Ti3VN4 (Cmmm)

The starting structure is a calculated one from the Alexandria database (agm006009320).

How was it computed?
The geometry is from r2SCAN (VASP, 520 eV cutoff) under symmetry constraints. Values from PBEsol (Quantum ESPRESSO), the machine-learned potential PET-OMAD-S and rMS-RPBEl (VASP) follow a separate relaxation.

Computing times, on virtual CPUs of a shared Intel Xeon server
Method | k-points | One run
r2SCAN (VASP) | 8×8×14 | not given
PBEsol (Quantum ESPRESSO) | 8×8×14 | 1.8 min on 8 CPUs
rSCAN (VASP) | 8×8×14 | not given
rMS-RPBEl (VASP) | 8×8×14 | not given
PET-OMAD-S | n/a | under 1 s on 1 CPU
One run is the wall time to compute the 8-atom cell from scratch, at fixed geometry with those k-points, plus any analysis of its bands, orbitals and charges, which differs between methods.

rMS-RPBEl is a regularised meta-GGA “made simple”, meant for molecules on metals. The density of states is a broadened average over interpolated bands, and can be 20% or more from the value at the Fermi level itself.

Where are the atoms?
data_Ti3VN4
_symmetry_space_group_name_H-M 'Cmmm'
_symmetry_Int_Tables_number 65
_cell_length_a 5.937
_cell_length_b 8.416
_cell_length_c 2.979
_cell_angle_alpha 90
_cell_angle_beta 90
_cell_angle_gamma 90
loop_
_atom_site_label
_atom_site_fract_x
_atom_site_fract_y
_atom_site_fract_z
N1 0.251 0 0.5
N2 0 0.2498 0
Ti1 0 0 0
Ti2 0.25 0.25 0.5
V1 0 0.5 0

What does the calculation predict?
Property | r2SCAN | PBEsol | PET-OMAD-S | rMS-RPBEl
Formation energy (eV/atom) | −1.783 | −1.774 | −1.762 | −1.425
Volume per atom (Å³) | 9.30 | 9.07 | 9.07 | 9.39
Bulk modulus (GPa) | n/a | n/a | 275 | n/a
Density of states at E_F (states/eV per atom) | 0.48 | 0.47 | n/a | 0.48

It has no band gap in r2SCAN, and the states at the Fermi level are mainly Ti d and V d. PBEsol+DMFT in the program w2dynamics has no result, as it moved more charge than its fixed density allows.

What is known of its stability?
At 0 K, PET-OMAD-S finds it unstable, with imaginary vibration at the zone centre (down to 96i cm⁻¹).